Relaxed structures: CaAuAl

In CaAuAl, every Ca atom was replaced by Sr or Ba. Each began in the structure of CaAuAl, and the atoms and the lattice relaxed within its symmetry.

CaAuAl (Pnma), relaxed in r2SCAN (VASP):
{"group": "Pnma", "cell": {"a": 7.3, "b": 4.505, "c": 7.76}, "sites": [["Al", "4c", 0.1506, 0.25, 0.4334], ["Au", "4c", 0.2084, 0.75, 0.6167], ["Ca", "4c", 0.0165, 0.25, 0.8199]]}

CaAuAl (Pnma), relaxed in PBEsol (VASP):
{"group": "Pnma", "cell": {"a": 7.248, "b": 4.481, "c": 7.7}, "sites": [["Al", "4c", 0.1529, 0.25, 0.4324], ["Au", "4c", 0.2082, 0.75, 0.615], ["Ca", "4c", 0.016, 0.25, 0.8193]]}

SrAuAl (Pnma), relaxed in PBEsol (VASP):
{"group": "Pnma", "cell": {"a": 7.584, "b": 4.666, "c": 7.783}, "sites": [["Al", "4c", 0.1517, 0.25, 0.4287], ["Au", "4c", 0.1982, 0.75, 0.6114], ["Sr", "4c", 0.0155, 0.25, 0.8211]]}

BaAuAl (Pnma), relaxed in PBEsol (VASP):
{"group": "Pnma", "cell": {"a": 7.727, "b": 4.377, "c": 9.841}, "sites": [["Al", "4c", 0.1344, 0.25, 0.4604], ["Au", "4c", 0.1977, 0.75, 0.5821], ["Ba", "4c", 0.0244, 0.25, 0.8161]]}

SrAuAl (Pnma), held on the lattice of CaAuAl, relaxed in r2SCAN (VASP):
{"group": "Pnma", "cell": {"a": 7.301, "b": 4.504, "c": 7.76}, "sites": [["Al", "4c", 0.1419, 0.25, 0.4365], ["Au", "4c", 0.2065, 0.75, 0.6225], ["Sr", "4c", 0.0187, 0.25, 0.8271]]}

SrAuAl (Pnma), held on the lattice of CaAuAl, relaxed in PBEsol (VASP):
{"group": "Pnma", "cell": {"a": 7.248, "b": 4.481, "c": 7.7}, "sites": [["Al", "4c", 0.1457, 0.25, 0.4351], ["Au", "4c", 0.2061, 0.75, 0.6198], ["Sr", "4c", 0.0178, 0.25, 0.8255]]}
